Crystal record: Pt3Cu4 (I4/mmm)

The starting structure is a calculated one from the Alexandria database (agm003257911).

Method
The geometry is from r2SCAN (our DFT code, 500 eV cutoff) under symmetry constraints. Single-point runs followed with the hybrid HSE06 (our DFT code). Values from PBEsol (our DFT code) and the machine-learned potential PET-OMat-S follow a separate relaxation.

Computing times, on virtual CPUs of a shared AMD EPYC server
Method | k-points | One run
r2SCAN (our DFT code) | 12×12×12 | 96 s on 1 CPU
r2SCAN (VASP) | 12×12×12 | not given
PBEsol (our DFT code) | 12×12×12 | 75 s on 1 CPU
r2SCAN+SOC (our DFT code) | 12×12×12 | 2.2 min on 2 CPUs
HSE06 (our DFT code) | 11×11×11 | 39 s on 16 CPUs
HISS (our DFT code) | 11×11×11 | 42 s on 16 CPUs
PET-OMat-S | n/a | under 1 s on 1 CPU
One run is the wall time to compute the 7-atom cell from scratch, at fixed geometry with those k-points, plus any analysis of its bands, orbitals and charges, which differs between methods.

HSE06 tends to make a metal's bands too wide and its moments too large, so a GGA is often nearer to measurement. The density of states is a broadened average over interpolated bands, and can be 20% or more from the value at the Fermi level itself.

Structure
data_Pt3Cu4
_symmetry_space_group_name_H-M 'I4/mmm'
_symmetry_Int_Tables_number 139
_cell_length_a 2.749
_cell_length_b 2.749
_cell_length_c 24.346
_cell_angle_alpha 90
_cell_angle_beta 90
_cell_angle_gamma 90
loop_
_atom_site_label
_atom_site_fract_x
_atom_site_fract_y
_atom_site_fract_z
Cu1 0 0 0.1357
Cu2 0 0 0.4277
Pt1 0 0 0
Pt2 0 0 0.2921

Stability
At 0 K, PBEsol finds no imaginary vibration at the zone centre.

Properties
Property | Method and value
Formation energy (eV/atom) | r2SCAN gives −0.118, PBEsol gives −0.093, PET-OMat-S gives −0.107
Volume per atom (Å³) | r2SCAN gives 13.14, PBEsol gives 12.95, PET-OMat-S gives 13.48
Bulk modulus (GPa) | PBEsol gives 214, PET-OMat-S gives 181
Density of states at E_F (states/eV per atom) | r2SCAN gives 0.55, HSE06 gives 0.33, PBEsol gives 0.64
Shear modulus (GPa) | PBEsol gives 74, PET-OMat-S gives 60
Debye temperature from elasticity (K) | PBEsol gives 313, PET-OMat-S gives 283
Highest phonon at Γ (cm⁻¹) | PBEsol gives 249, PET-OMat-S gives 234

It has no band gap in r2SCAN, and the states at the Fermi level are mainly Pt d and Cu d. It has none in HSE06 or HISS either.